Computed properties of W2Zr2S3Se5 (P3m1)

This crystal was modelled from W2Mo2S3Se5 (P3m1; itself made from WSe2 by substitution) by replacing Mo by Ti, then replacing Ti by Zr.

PBE+D3(BJ): plane-wave DFT (VASP), gave the structure

Computing times, on virtual CPUs of a shared server
Method | k-points | One run
PBE+D3(BJ) (VASP) | 12×12×2 | 2.4 min on 8 CPUs
One run is the wall time to compute the 12-atom cell from scratch, at fixed geometry with those k-points, plus any analysis of its bands, orbitals and charges, which differs between methods.

The density of states is a broadened average over interpolated bands, and can be 20% or more from the value at the Fermi level itself. The formation energy's elemental references include the S8 molecule.

{"space_group": "P3m1 (No. 156)", "abc_angstrom": [3.413, 3.413, 24.963], "angles": [90, 90, 120], "sites": [["S", "1a", 0, 0, 0.6896], ["S", "1b", 0.3333, 0.6667, 0.9424], ["S", "1b", 0.3333, 0.6667, 0.4365], ["Se", "1a", 0, 0, 0.5547], ["Se", "1b", 0.3333, 0.6667, 0.8073], ["Se", "1a", 0, 0, 0.0591], ["Se", "1b", 0.3333, 0.6667, 0.3114], ["Se", "1a", 0, 0, 0.1903], ["Zr", "1b", 0.3333, 0.6667, 0.627], ["Zr", "1a", 0, 0, 0.8792], ["W", "1b", 0.3333, 0.6667, 0.1248], ["W", "1a", 0, 0, 0.3776]]}

Property | PBE+D3(BJ)
Formation energy (eV/atom) | −0.924
Volume per atom (Å³) | 20.99
Density of states within 0.4 eV of E_F (states/eV per atom) | 0.22

It has no band gap in PBE+D3(BJ), and the states at the Fermi level are mainly Zr d and W d.